Orthorhombic Sr4AlGa5 from first principles

This crystal was built from Sr2Ga3 (Cmcm) by replacing 16.7% of the Ga by Al in an ordered pattern.

Structure relaxed by r2SCAN in a DFT program. Relaxed separately: the hybrid HSE06, PBEsol and the machine-learned potential PET-OMAD-S.

Computing times, on virtual CPUs of a shared AMD EPYC server
Method | k-points | One run
r2SCAN | 7×6×6 | 2.3 min on 1 CPU
PBEsol | 7×6×6 | 91 s on 1 CPU
HSE06 | 7×6×6 | 73 s on 12 CPUs
PET-OMAD-S | n/a | under 1 s on 1 CPU
One run is the wall time to compute the 10-atom cell from scratch, at fixed geometry with those k-points, plus any analysis of its bands, orbitals and charges, which differs between methods.

HSE06 tends to make a metal's bands too wide and its moments too large, so a GGA is often nearer to measurement. The density of states is a broadened average over interpolated bands, and can be 20% or more from the value at the Fermi level itself.

data_Sr4AlGa5
_symmetry_space_group_name_H-M 'Amm2'
_symmetry_Int_Tables_number 38
_cell_length_a 4.337
_cell_length_b 4.827
_cell_length_c 26.942
_cell_angle_alpha 90
_cell_angle_beta 90
_cell_angle_gamma 90
loop_
_atom_site_label
_atom_site_fract_x
_atom_site_fract_y
_atom_site_fract_z
Al1 0 0 0.616
Ga1 0.5 0 0.3838
Ga2 0 0 0.5222
Ga3 0.5 0 0.4763
Ga4 0 0 0.3347
Ga5 0.5 0 0.6665
Sr1 0 0 0.9306
Sr2 0.5 0 0.0679
Sr3 0 0 0.2027
Sr4 0.5 0 0.7993

Property | Method and value
Formation energy (eV/atom) | r2SCAN gives −0.512, HSE06 gives −0.444, PBEsol gives −0.433, PET-OMAD-S gives −0.437
Volume per atom (Å³) | r2SCAN gives 28.20, HSE06 gives 28.66, PBEsol gives 27.37, PET-OMAD-S gives 27.32
Bulk modulus (GPa) | r2SCAN gives 39, PBEsol gives 39, PET-OMAD-S gives 34
Density of states within 0.4 eV of E_F (states/eV per atom) | r2SCAN gives 0.53, HSE06 gives 0.46, PBEsol gives 0.62
Shear modulus (GPa) | r2SCAN gives 29, PBEsol gives 27, PET-OMAD-S gives 22
Debye temperature from elasticity (K) | r2SCAN gives 280, PBEsol gives 269, PET-OMAD-S gives 243

It has no band gap in r2SCAN. It has none in HSE06 either.

At 0 K, PBEsol finds no imaginary vibration at the zone centre.